Relaxed structures: TaC

Biaxial strain was applied to TaC in the (001) plane. Positive strain is tensile. The atoms and the rest of the lattice relaxed, so that the only stress is the imposed one.

TaC (Fm-3m), -0.8% biaxial strain in the (001) plane, relaxed in PBE (VASP):
{"group": "I4/mmm", "cell": {"a": 3.142, "c": 4.495}, "sites": [["C", "2b", 0, 0, 0.5], ["Ta", "2a", 0, 0, 0]]}

TaC (Fm-3m), -1.6% biaxial strain in the (001) plane, relaxed in PBE (VASP):
{"group": "I4/mmm", "cell": {"a": 3.116, "c": 4.51}, "sites": [["C", "2b", 0, 0, 0.5], ["Ta", "2a", 0, 0, 0]]}

TaC (Fm-3m), -2.4% biaxial strain in the (001) plane, relaxed in PBE (VASP):
{"group": "I4/mmm", "cell": {"a": 3.091, "c": 4.523}, "sites": [["C", "2b", 0, 0, 0.5], ["Ta", "2a", 0, 0, 0]]}

TaC (Fm-3m), -2.4% biaxial strain in the (001) plane, relaxed in PBEsol (Quantum ESPRESSO):
{"group": "I4/mmm", "cell": {"a": 3.064, "c": 4.479}, "sites": [["C", "2b", 0, 0, 0.5], ["Ta", "2a", 0, 0, 0]]}

TaC (Fm-3m), -2.4% biaxial strain in the (001) plane, relaxed in r2SCAN (VASP):
{"group": "I4/mmm", "cell": {"a": 3.084, "c": 4.514}, "sites": [["C", "2b", 0, 0, 0.5], ["Ta", "2a", 0, 0, 0]]}

TaC (Fm-3m), -2.4% biaxial strain in the (001) plane, other dimensions held, relaxed in PBE (VASP):
{"group": "I4/mmm", "cell": {"a": 3.091, "c": 4.479}, "sites": [["C", "2b", 0, 0, 0.5], ["Ta", "2a", 0, 0, 0]]}
